Relaxed structures: CrRu3

A uniaxial stress strained CrRu3 along [001]. Positive strain is tensile. The atoms and the rest of the lattice relaxed, so that the only stress is the imposed one.

CrRu3 (Pm-3m), relaxed in r2SCAN (VASP):
{"group": "Pm-3m", "cell": {"a": 3.745}, "sites": [["Cr", "1a", 0, 0, 0], ["Ru", "3c", 0, 0.5, 0.5]]}

CrRu3 (Pm-3m), relaxed in BEEF-vdW (VASP):
{"group": "Pm-3m", "cell": {"a": 3.778}, "sites": [["Cr", "1a", 0, 0, 0], ["Ru", "3c", 0, 0.5, 0.5]]}

CrRu3 (Pm-3m), relaxed in LAK (VASP):
{"group": "Pm-3m", "cell": {"a": 3.791}, "sites": [["Cr", "1a", 0, 0, 0], ["Ru", "3c", 0, 0.5, 0.5]]}

CrRu3 (Pm-3m), relaxed in vdW-DF-cx (SIESTA):
{"group": "Pm-3m", "cell": {"a": 3.743}, "sites": [["Cr", "1a", 0, 0, 0], ["Ru", "3c", 0, 0.5, 0.5]]}

CrRu3 (Pm-3m), +0.8% uniaxial strain along [001], relaxed in r2SCAN (VASP):
{"group": "P4/mmm", "cell": {"a": 3.734, "c": 3.775}, "sites": [["Cr", "1a", 0, 0, 0], ["Ru", "1c", 0.5, 0.5, 0], ["Ru", "2e", 0, 0.5, 0.5]]}

CrRu3 (Pm-3m), +0.8% uniaxial strain along [001], relaxed in PBEsol (VASP):
{"group": "P4/mmm", "cell": {"a": 3.716, "c": 3.755}, "sites": [["Cr", "1a", 0, 0, 0], ["Ru", "1c", 0.5, 0.5, 0], ["Ru", "2e", 0, 0.5, 0.5]]}

CrRu3 (Pm-3m), +0.8% uniaxial strain along [001], relaxed in BEEF-vdW (VASP):
{"group": "P4/mmm", "cell": {"a": 3.768, "c": 3.808}, "sites": [["Cr", "1a", 0, 0, 0], ["Ru", "1c", 0.5, 0.5, 0], ["Ru", "2e", 0, 0.5, 0.5]]}

CrRu3 (Pm-3m), +0.8% uniaxial strain along [001], relaxed in LAK (VASP):
{"group": "P4/mmm", "cell": {"a": 3.78, "c": 3.821}, "sites": [["Cr", "1a", 0, 0, 0], ["Ru", "1c", 0.5, 0.5, 0], ["Ru", "2e", 0, 0.5, 0.5]]}

CrRu3 (Pm-3m), +0.8% uniaxial strain along [001], relaxed in vdW-DF-cx (SIESTA):
{"group": "P4/mmm", "cell": {"a": 3.731, "c": 3.773}, "sites": [["Cr", "1a", 0, 0, 0], ["Ru", "1c", 0.5, 0.5, 0], ["Ru", "2e", 0, 0.5, 0.5]]}

CrRu3 (Pm-3m), +1.6% uniaxial strain along [001], relaxed in r2SCAN (VASP):
{"group": "P4/mmm", "cell": {"a": 3.724, "c": 3.804}, "sites": [["Cr", "1a", 0, 0, 0], ["Ru", "1c", 0.5, 0.5, 0], ["Ru", "2e", 0, 0.5, 0.5]]}

CrRu3 (Pm-3m), +1.6% uniaxial strain along [001], relaxed in PBEsol (VASP):
{"group": "P4/mmm", "cell": {"a": 3.706, "c": 3.785}, "sites": [["Cr", "1a", 0, 0, 0], ["Ru", "1c", 0.5, 0.5, 0], ["Ru", "2e", 0, 0.5, 0.5]]}

CrRu3 (Pm-3m), +1.6% uniaxial strain along [001], relaxed in BEEF-vdW (VASP):
{"group": "P4/mmm", "cell": {"a": 3.758, "c": 3.839}, "sites": [["Cr", "1a", 0, 0, 0], ["Ru", "1c", 0.5, 0.5, 0], ["Ru", "2e", 0, 0.5, 0.5]]}

CrRu3 (Pm-3m), +1.6% uniaxial strain along [001], relaxed in LAK (VASP):
{"group": "P4/mmm", "cell": {"a": 3.77, "c": 3.851}, "sites": [["Cr", "1a", 0, 0, 0], ["Ru", "1c", 0.5, 0.5, 0], ["Ru", "2e", 0, 0.5, 0.5]]}

CrRu3 (Pm-3m), +1.6% uniaxial strain along [001], relaxed in vdW-DF-cx (SIESTA):
{"group": "P4/mmm", "cell": {"a": 3.72, "c": 3.803}, "sites": [["Cr", "1a", 0, 0, 0], ["Ru", "1c", 0.5, 0.5, 0], ["Ru", "2e", 0, 0.5, 0.5]]}

CrRu3 (Pm-3m), +2.4% uniaxial strain along [001], relaxed in r2SCAN (VASP):
{"group": "P4/mmm", "cell": {"a": 3.714, "c": 3.834}, "sites": [["Cr", "1a", 0, 0, 0], ["Ru", "1c", 0.5, 0.5, 0], ["Ru", "2e", 0, 0.5, 0.5]]}

CrRu3 (Pm-3m), +2.4% uniaxial strain along [001], relaxed in PBEsol (VASP):
{"group": "P4/mmm", "cell": {"a": 3.695, "c": 3.815}, "sites": [["Cr", "1a", 0, 0, 0], ["Ru", "1c", 0.5, 0.5, 0], ["Ru", "2e", 0, 0.5, 0.5]]}

CrRu3 (Pm-3m), +2.4% uniaxial strain along [001], relaxed in BEEF-vdW (VASP):
{"group": "P4/mmm", "cell": {"a": 3.747, "c": 3.869}, "sites": [["Cr", "1a", 0, 0, 0], ["Ru", "1c", 0.5, 0.5, 0], ["Ru", "2e", 0, 0.5, 0.5]]}

CrRu3 (Pm-3m), +2.4% uniaxial strain along [001], relaxed in LAK (VASP):
{"group": "P4/mmm", "cell": {"a": 3.76, "c": 3.882}, "sites": [["Cr", "1a", 0, 0, 0], ["Ru", "1c", 0.5, 0.5, 0], ["Ru", "2e", 0, 0.5, 0.5]]}

CrRu3 (Pm-3m), +2.4% uniaxial strain along [001], relaxed in vdW-DF-cx (SIESTA):
{"group": "P4/mmm", "cell": {"a": 3.709, "c": 3.833}, "sites": [["Cr", "1a", 0, 0, 0], ["Ru", "1c", 0.5, 0.5, 0], ["Ru", "2e", 0, 0.5, 0.5]]}

CrRu3 (Pm-3m), +2.4% uniaxial strain along [001], other dimensions held, relaxed in r2SCAN (VASP):
{"group": "P4/mmm", "cell": {"a": 3.745, "c": 3.834}, "sites": [["Cr", "1a", 0, 0, 0], ["Ru", "1c", 0.5, 0.5, 0], ["Ru", "2e", 0, 0.5, 0.5]]}

CrRu3 (Pm-3m), +2.4% uniaxial strain along [001], other dimensions held, relaxed in PBEsol (VASP):
{"group": "P4/mmm", "cell": {"a": 3.726, "c": 3.815}, "sites": [["Cr", "1a", 0, 0, 0], ["Ru", "1c", 0.5, 0.5, 0], ["Ru", "2e", 0, 0.5, 0.5]]}

CrRu3 (Pm-3m), +2.4% uniaxial strain along [001], other dimensions held, relaxed in BEEF-vdW (VASP):
{"group": "P4/mmm", "cell": {"a": 3.778, "c": 3.869}, "sites": [["Cr", "1a", 0, 0, 0], ["Ru", "1c", 0.5, 0.5, 0], ["Ru", "2e", 0, 0.5, 0.5]]}

CrRu3 (Pm-3m), +2.4% uniaxial strain along [001], other dimensions held, relaxed in LAK (VASP):
{"group": "P4/mmm", "cell": {"a": 3.791, "c": 3.882}, "sites": [["Cr", "1a", 0, 0, 0], ["Ru", "1c", 0.5, 0.5, 0], ["Ru", "2e", 0, 0.5, 0.5]]}

CrRu3 (Pm-3m), +2.4% uniaxial strain along [001], other dimensions held, relaxed in vdW-DF-cx (SIESTA):
{"group": "P4/mmm", "cell": {"a": 3.743, "c": 3.833}, "sites": [["Cr", "1a", 0, 0, 0], ["Ru", "1c", 0.5, 0.5, 0], ["Ru", "2e", 0, 0.5, 0.5]]}
